Relaxed structures: HfNbTi2O8

One point defect at a time was put into HfNbTi2O8: Nb-on-Ti antisite (site 1 of 2); Ti vacancy (site 2 of 2); Ti interstitial. The perfect cell has 36 atoms. Its lattice was held, and the atoms relaxed.

HfNbTi2O8 (P1), relaxed in PBEsol:
36
Lattice="-3.9022 -6.6747 -0.0001 1.9511 -4.8467 -5.9366 5.8533 -1.828 5.9365" pbc="T T T"
Nb 1.95 -7.095 -4.665
O -0.001 -7.367 -4.353
O 1.951 -5.272 -4.267
Ti -1.951 -10.222 -3.578
O 0 -10.069 -3.169
O -1.95 -8.158 -2.824
O 1.952 -8.158 -2.824
Ti 0.001 -7.936 -2.368
Ti 3.904 -7.936 -2.368
O 1.951 -10.821 -1.678
O 1.951 -4.146 -1.678
O 0.001 -6.335 -1.644
O 3.903 -6.335 -1.644
Hf 0 -4.399 -1.235
Hf 3.902 -4.399 -1.235
O -0.001 -8.9 -0.663
O 3.901 -8.9 -0.663
O -0.001 -2.226 -0.663
O 3.902 -11.082 0.759
O 0 -4.407 0.759
O 3.902 -4.407 0.759
Nb -0.001 -8.923 1.271
Nb 3.901 -8.923 1.271
O 1.95 -9.195 1.583
O 1.95 -2.52 1.583
O 0 -7.1 1.669
O 3.902 -7.1 1.669
Ti 0 -5.375 2.359
Ti 3.903 -5.375 2.359
O 1.951 -5.223 2.768
O 5.854 -5.223 2.768
O 3.903 -3.312 3.113
Ti 1.952 -9.764 3.568
O 1.952 -8.163 4.293
O 3.902 -5.974 4.259
Hf 1.951 -6.227 4.702

A neutral Nb-on-Ti antisite (site 1 of 2) in HfNbTi2O8 (P1), 36-atom cell, relaxed in PBEsol:
36
Lattice="-3.9022 -6.6747 -0.0001 1.9511 -4.8467 -5.9366 5.8533 -1.828 5.9365" pbc="T T T"
Nb 1.939 -7.132 -4.586
O -0.088 -7.324 -4.262
O 1.91 -5.285 -4.221
Ti -1.954 -10.249 -3.587
O -0.015 -10.129 -3.183
O -1.952 -8.18 -2.771
O 1.842 -8.154 -2.788
Nb 3.905 -7.885 -2.641
Ti -0.061 -7.931 -2.277
O 1.957 -10.826 -1.68
O 3.916 -6.319 -1.704
O 1.946 -4.16 -1.663
O -0.037 -6.344 -1.556
Hf 0 -4.383 -1.21
Hf 3.899 -4.365 -1.222
O 0.046 -8.944 -0.673
O 3.913 -8.885 -0.716
O -0.062 -2.265 -0.666
O 3.904 -11.07 0.745
O 0.003 -4.406 0.787
O 3.898 -4.404 0.776
Nb 3.901 -8.926 1.167
Nb 0.006 -8.973 1.349
O 1.947 -2.314 1.294
O 3.908 -7.085 1.602
O 2.038 -9.158 1.668
O 0.036 -7.125 1.725
Ti 3.964 -5.429 2.341
Ti -0.05 -5.425 2.356
O 5.86 -5.252 2.768
O 1.963 -5.151 2.756
O 4.013 -3.321 3.143
Ti 2.012 -9.773 3.657
O 3.902 -6.012 4.227
O 1.972 -8.165 4.35
Hf 1.956 -6.215 4.69

A neutral Ti vacancy (site 2 of 2) in HfNbTi2O8 (P1), 36-atom cell, relaxed in PBEsol:
35
Lattice="-3.9022 -6.6747 -0.0001 1.9511 -4.8467 -5.9366 5.8533 -1.828 5.9365" pbc="T T T"
Nb 1.959 -7.032 -4.672
O -0.02 -7.342 -4.282
O 1.934 -5.352 -4.349
O 0.195 -9.899 -3.057
O 2.011 -8.106 -2.842
O -1.958 -7.898 -2.7
Ti -0.053 -7.987 -2.366
Ti 3.918 -7.93 -2.337
O 1.985 -10.927 -1.718
O 3.881 -6.336 -1.65
O 0.136 -6.392 -1.648
O 1.961 -4.185 -1.545
Hf 0.05 -4.421 -1.314
Hf 3.872 -4.373 -1.279
O 3.946 -8.895 -0.708
O -0.02 -2.277 -0.678
O 0.015 -8.901 -0.642
O -0.031 -4.479 0.714
O 3.869 -10.941 0.753
O 3.918 -4.361 0.764
Nb 3.904 -9.12 1.231
Nb 0 -8.921 1.269
O 3.893 -7.136 1.51
O 0.013 -7.111 1.636
O 1.984 -2.461 1.603
O 1.948 -9.135 1.653
Ti 3.87 -5.524 2.265
Ti 0 -5.349 2.329
O 1.97 -5.162 2.786
O 5.614 -5.078 2.868
O 3.877 -3.167 3.133
Ti 5.876 -3.15 3.606
O 3.871 -6.218 4.158
O 1.858 -8.229 4.351
Hf 1.948 -6.272 4.73

A neutral Ti interstitial in HfNbTi2O8 (P1), 36-atom cell, relaxed in PBEsol:
37
Lattice="-3.9022 -6.6747 -0.0001 1.9511 -4.8467 -5.9366 5.8533 -1.828 5.9365" pbc="T T T"
Ti 2.038 -7.228 -4.57
O 1.64 -5.288 -4.418
O 0.121 -7.433 -4.283
Ti 1.967 -3.7 -3.607
O 0.027 -10.145 -3.189
O -1.933 -8.199 -2.684
O 2.059 -8.163 -2.734
Ti 0.063 -7.941 -2.363
Ti 4.037 -7.975 -2.318
O 2.026 -10.78 -1.674
O 2.024 -4.375 -1.725
O 0.013 -6.359 -1.602
O 4.378 -6.457 -1.297
Hf 3.992 -4.472 -1.238
Hf 0.055 -4.415 -1.197
O 0.049 -8.976 -0.686
O 4.05 -8.941 -0.653
O -0.208 -2.247 -0.609
Nb 5.752 -7.759 0.222
O 3.9 -4.383 0.743
O 3.932 -11.107 0.787
O 0.17 -4.354 0.794
Nb 0.034 -8.898 1.227
Nb 3.932 -9.095 1.381
O 4.097 -7.116 1.613
O 0.092 -7.046 1.619
O 1.934 -9.123 1.662
O 2.021 -2.315 1.733
Ti 4.004 -5.429 2.303
Ti 0.081 -5.381 2.369
O 2.05 -5.232 2.782
O 5.921 -5.182 2.842
O 3.956 -3.342 3.033
Ti 5.829 -3.131 3.652
O 3.964 -6.105 4.225
O 1.857 -8.195 4.425
Hf 2.02 -6.25 4.7
